Crystal record: TiWMo2Si2Ge6 (Imm2)

TiWMo2Si2Ge6 was modelled from WMoSiGe3 (Amm2; itself made from MoGe2 by substitution) by replacing 50% of the W by Nb in an ordered pattern, then replacing Nb by Ti.

How was it computed?
Structure relaxed by r2SCAN in the program VASP. Relaxed separately: PBEsol (VASP) and the machine-learned potential MACE-MPA-0.

Computing times, on virtual CPUs of a shared Intel Xeon server
Method | k-points | One run
r2SCAN (VASP) | 7×7×7 | not given
r2SCAN (GPAW) | 7×7×7 | 4.2 min on 8 CPUs
PBEsol (VASP) | 7×7×7 | not given
v2-sregTM (VASP) | 7×7×7 | not given
MACE-MPA-0 | n/a | under 1 s on 1 CPU
One run is the wall time to compute the 12-atom cell from scratch, at fixed geometry with those k-points, plus any analysis of its bands, orbitals and charges, which differs between methods.

The density of states is a broadened average over interpolated bands, and can be 20% or more from the value at the Fermi level itself.

Where are the atoms?
data_TiWMo2Si2Ge6
_symmetry_space_group_name_H-M 'Imm2'
_symmetry_Int_Tables_number 44
_cell_length_a 4.666
_cell_length_b 9.329
_cell_length_c 8.16
_cell_angle_alpha 90
_cell_angle_beta 90
_cell_angle_gamma 90
loop_
_atom_site_label
_atom_site_fract_x
_atom_site_fract_y
_atom_site_fract_z
Si1 0 0.2513 0.3396
Ge1 0 0.2494 0.6621
Ge2 0 0 0.8343
Ge3 0.5 0 0.3371
Ge4 0 0 0.1679
Ge5 0 0.5 0.1638
Mo1 0 0.251 0.9997
Ti1 0 0 0.4976
W1 0 0.5 0.4965

What is known of its stability?
At 0 K, MACE-MPA-0 finds no imaginary vibration in a supercell of 24 atoms.

What does the calculation predict?
Method | Formation energy (eV/atom) | Volume per atom (Å³) | Bulk modulus (GPa) | Density of states within 0.4 eV of E_F (states/eV per atom)
r2SCAN | −0.143 | 14.80 | n/a | 0.31
PBEsol | −0.290 | 14.62 | n/a | 0.33
MACE-MPA-0 | −0.202 | 15.03 | 157 | n/a

It has no band gap in r2SCAN, and the states at the Fermi level are mainly Mo d and Ti d.